Relaxed structures: CO2

Hydrostatic pressure was applied to CO2. The atoms and the lattice relaxed at each pressure.

CO2 (Cmce), relaxed in optB86b-vdW (VASP):
{"group": "Cmce", "cell": {"a": 5.377, "b": 4.818, "c": 6.516}, "sites": [["C", "4a", 0, 0, 0], ["O", "8f", 0, 0.1968, 0.8935]]}

CO2 (Cmce), relaxed in LDA (SIESTA):
{"group": "Cmce", "cell": {"a": 4.926, "b": 4.532, "c": 6.12}, "sites": [["C", "4a", 0, 0, 0], ["O", "8f", 0, 0.2083, 0.8842]]}

CO2 (Cmce), at 0.5 GPa, relaxed in r2SCAN+rVV10 (our DFT code) (doubtful):
{"group": "Cmce", "cell": {"a": 5.202, "b": 4.693, "c": 6.377}, "sites": [["C", "4a", 0, 0, 0], ["O", "8f", 0, 0.1987, 0.8918]]}

CO2 (Cmce), at 0.5 GPa, relaxed in optB86b-vdW (VASP):
{"group": "Cmce", "cell": {"a": 5.28, "b": 4.748, "c": 6.445}, "sites": [["C", "4a", 0, 0, 0], ["O", "8f", 0, 0.1994, 0.892]]}

CO2 (Cmce), at 0.5 GPa, relaxed in LDA (SIESTA):
{"group": "Cmce", "cell": {"a": 4.888, "b": 4.499, "c": 6.107}, "sites": [["C", "4a", 0, 0, 0], ["O", "8f", 0, 0.2095, 0.8838]]}

CO2 (Cmce), at 1 GPa, relaxed in r2SCAN+rVV10 (our DFT code) (doubtful):
{"group": "Cmce", "cell": {"a": 5.138, "b": 4.642, "c": 6.33}, "sites": [["C", "4a", 0, 0, 0], ["O", "8f", 0, 0.2006, 0.8908]]}

CO2 (Cmce), at 1 GPa, relaxed in rVV10 (our DFT code):
{"group": "Cmce", "cell": {"a": 5.205, "b": 4.69, "c": 6.375}, "sites": [["C", "4a", 0, 0, 0], ["O", "8f", 0, 0.2012, 0.8912]]}

CO2 (Cmce), at 1 GPa, relaxed in optB86b-vdW (VASP):
{"group": "Cmce", "cell": {"a": 5.204, "b": 4.694, "c": 6.389}, "sites": [["C", "4a", 0, 0, 0], ["O", "8f", 0, 0.2013, 0.8908]]}

CO2 (Cmce), at 1 GPa, relaxed in LDA (SIESTA):
{"group": "Cmce", "cell": {"a": 4.853, "b": 4.466, "c": 6.089}, "sites": [["C", "4a", 0, 0, 0], ["O", "8f", 0, 0.2108, 0.8832]]}

CO2 (Cmce), at 2 GPa, relaxed in r2SCAN+rVV10 (our DFT code) (doubtful):
{"group": "Cmce", "cell": {"a": 5.037, "b": 4.565, "c": 6.259}, "sites": [["C", "4a", 0, 0, 0], ["O", "8f", 0, 0.2037, 0.8894]]}

CO2 (Cmce), at 2 GPa, relaxed in rVV10 (our DFT code):
{"group": "Cmce", "cell": {"a": 5.098, "b": 4.607, "c": 6.301}, "sites": [["C", "4a", 0, 0, 0], ["O", "8f", 0, 0.2043, 0.8896]]}

CO2 (Cmce), at 2 GPa, relaxed in optB86b-vdW (VASP):
{"group": "Cmce", "cell": {"a": 5.093, "b": 4.607, "c": 6.306}, "sites": [["C", "4a", 0, 0, 0], ["O", "8f", 0, 0.2049, 0.8894]]}

CO2 (Cmce), at 2 GPa, relaxed in LDA (SIESTA):
{"group": "Cmce", "cell": {"a": 4.799, "b": 4.417, "c": 6.052}, "sites": [["C", "4a", 0, 0, 0], ["O", "8f", 0, 0.2131, 0.8825]]}
